Relaxed structures: LaAu

Biaxial strain was applied to LaAu in the (001) plane. Positive strain is tensile. The atoms and the rest of the lattice relaxed, so that the only stress is the imposed one.

LaAu (Cmcm), relaxed in vdW-DF2 (SIESTA):
{"group": "Cmcm", "cell": {"a": 4.182, "b": 11.787, "c": 4.907}, "sites": [["Au", "4c", 0, 0.4071, 0.25], ["La", "4c", 0, 0.1342, 0.25]]}

LaAu (Cmcm), -1% biaxial strain in the (001) plane, relaxed in r2SCAN (our DFT code):
{"group": "Cmcm", "cell": {"a": 3.947, "b": 11.425, "c": 4.877}, "sites": [["Au", "4c", 0, 0.4125, 0.75], ["La", "4c", 0, 0.1348, 0.75]]}

LaAu (Cmcm), -1% biaxial strain in the (001) plane, relaxed in PBEsol (our DFT code):
{"group": "Cmcm", "cell": {"a": 3.892, "b": 11.256, "c": 4.821}, "sites": [["Au", "4c", 0, 0.4143, 0.25], ["La", "4c", 0, 0.1363, 0.25]]}

LaAu (Cmcm), -0.5% biaxial strain in the (001) plane, relaxed in r2SCAN (our DFT code):
{"group": "Cmcm", "cell": {"a": 3.967, "b": 11.483, "c": 4.848}, "sites": [["Au", "4c", 0, 0.4126, 0.75], ["La", "4c", 0, 0.1348, 0.75]]}

LaAu (Cmcm), -0.5% biaxial strain in the (001) plane, relaxed in PBEsol (our DFT code):
{"group": "Cmcm", "cell": {"a": 3.912, "b": 11.313, "c": 4.792}, "sites": [["Au", "4c", 0, 0.4144, 0.75], ["La", "4c", 0, 0.1362, 0.75]]}

LaAu (Cmcm), +0.5% biaxial strain in the (001) plane, relaxed in r2SCAN (our DFT code):
{"group": "Cmcm", "cell": {"a": 4.007, "b": 11.598, "c": 4.791}, "sites": [["Au", "4c", 0, 0.4128, 0.75], ["La", "4c", 0, 0.1348, 0.75]]}

LaAu (Cmcm), +0.5% biaxial strain in the (001) plane, relaxed in PBEsol (our DFT code):
{"group": "Cmcm", "cell": {"a": 3.951, "b": 11.427, "c": 4.734}, "sites": [["Au", "4c", 0, 0.4145, 0.25], ["La", "4c", 0, 0.1361, 0.25]]}

LaAu (Cmcm), +1% biaxial strain in the (001) plane, relaxed in r2SCAN (our DFT code):
{"group": "Cmcm", "cell": {"a": 4.027, "b": 11.656, "c": 4.762}, "sites": [["Au", "4c", 0, 0.4129, 0.75], ["La", "4c", 0, 0.1348, 0.75]]}

LaAu (Cmcm), +1% biaxial strain in the (001) plane, relaxed in PBEsol (our DFT code):
{"group": "Cmcm", "cell": {"a": 3.971, "b": 11.484, "c": 4.705}, "sites": [["Au", "4c", 0, 0.4146, 0.75], ["La", "4c", 0, 0.136, 0.75]]}

LaAu (Cmcm), +1% biaxial strain in the (001) plane, relaxed in vdW-DF2 (SIESTA):
{"group": "Cmcm", "cell": {"a": 4.225, "b": 11.907, "c": 4.85}, "sites": [["Au", "4c", 0, 0.4067, 0.25], ["La", "4c", 0, 0.1345, 0.25]]}

LaAu (Cmcm), +1% biaxial strain in the (001) plane, other dimensions held, relaxed in r2SCAN (our DFT code):
{"group": "Cmcm", "cell": {"a": 4.027, "b": 11.656, "c": 4.82}, "sites": [["Au", "4c", 0, 0.4128, 0.75], ["La", "4c", 0, 0.1343, 0.75]]}

LaAu (Cmcm), +1% biaxial strain in the (001) plane, other dimensions held, relaxed in PBEsol (our DFT code):
{"group": "Cmcm", "cell": {"a": 3.971, "b": 11.484, "c": 4.763}, "sites": [["Au", "4c", 0, 0.4146, 0.75], ["La", "4c", 0, 0.1355, 0.75]]}
